Relaxed structures: Sr2Ca6IrPd

One point defect at a time was put into Sr2Ca6IrPd: Sr vacancy; Pd interstitial. The perfect cell has 30 atoms. Its lattice was held, and the atoms relaxed.

A neutral Sr vacancy in Sr2Ca6IrPd (Fm-3m), 30-atom cell, relaxed in r2SCAN:
{"group": "I-4m2", "cell": {"a": 8.07, "c": 34.24}, "sites": [["Ca", "4f", 0, 0.5, 0.0015], ["Ca", "4f", 0, 0.5, 0.1645], ["Ca", "4f", 0, 0.5, 0.668], ["Ca", "8h", 0.2451, 0.2549, 0.75], ["Ca", "16j", 0.2412, 0.2511, 0.4185], ["Ir", "2d", 0, 0.5, 0.75], ["Ir", "4f", 0, 0.5, 0.0826], ["Pd", "2c", 0, 0.5, 0.25], ["Pd", "4f", 0, 0.5, 0.583], ["Sr", "2a", 0, 0, 0], ["Sr", "4e", 0, 0, 0.1646], ["Sr", "4e", 0, 0, 0.3324]]}

A neutral Sr vacancy in Sr2Ca6IrPd (Fm-3m), 30-atom cell, relaxed in PBEsol:
{"group": "I-4m2", "cell": {"a": 7.961, "c": 33.774}, "sites": [["Ca", "4f", 0, 0.5, 0.0014], ["Ca", "4f", 0, 0.5, 0.1647], ["Ca", "4f", 0, 0.5, 0.668], ["Ca", "8h", 0.2454, 0.2546, 0.75], ["Ca", "16j", 0.2416, 0.2507, 0.4184], ["Ir", "2d", 0, 0.5, 0.75], ["Ir", "4f", 0, 0.5, 0.0828], ["Pd", "2c", 0, 0.5, 0.25], ["Pd", "4f", 0, 0.5, 0.5832], ["Sr", "2a", 0, 0, 0], ["Sr", "4e", 0, 0, 0.1648], ["Sr", "4e", 0, 0, 0.3325]]}

A neutral Pd interstitial in Sr2Ca6IrPd (Fm-3m), 30-atom cell, relaxed in r2SCAN:
{"group": "C2/m", "cell": {"a": 11.413, "b": 11.413, "c": 18.046, "beta": 108.43}, "sites": [["Ca", "4g", 0, 0.2549, 0], ["Ca", "4i", 0.0821, 0, 0.1688], ["Ca", "4i", 0.0823, 0, 0.6706], ["Ca", "4i", 0.0826, 0.5, 0.163], ["Ca", "4i", 0.0895, 0.5, 0.6659], ["Ca", "4i", 0.2454, 0.5, 0.0009], ["Ca", "4i", 0.2495, 0.5, 0.504], ["Ca", "8j", 0.1649, 0.2448, 0.3319], ["Ir", "2b", 0, 0.5, 0], ["Ir", "4i", 0.1603, 0, 0.3306], ["Pd", "2a", 0, 0, 0], ["Pd", "2d", 0, 0.5, 0.5], ["Pd", "4i", 0.1671, 0.5, 0.3318], ["Sr", "4h", 0, 0.2433, 0.5], ["Sr", "8j", 0.1677, 0.2526, 0.8347]]}

A neutral Pd interstitial in Sr2Ca6IrPd (Fm-3m), 30-atom cell, relaxed in PBEsol:
{"group": "C2/m", "cell": {"a": 11.258, "b": 11.258, "c": 17.8, "beta": 108.43}, "sites": [["Ca", "4g", 0, 0.2546, 0], ["Ca", "4i", 0.0822, 0.5, 0.1632], ["Ca", "4i", 0.0823, 0, 0.1686], ["Ca", "4i", 0.0834, 0, 0.6711], ["Ca", "4i", 0.09, 0.5, 0.6669], ["Ca", "4i", 0.2456, 0.5, 0.0005], ["Ca", "4i", 0.2495, 0, 0.4963], ["Ca", "8j", 0.1647, 0.2452, 0.332], ["Ir", "2b", 0, 0.5, 0], ["Ir", "4i", 0.16, 0, 0.3307], ["Pd", "2a", 0, 0, 0], ["Pd", "2d", 0, 0.5, 0.5], ["Pd", "4i", 0.1664, 0.5, 0.3321], ["Sr", "4h", 0, 0.2429, 0.5], ["Sr", "8j", 0.168, 0.2517, 0.8351]]}
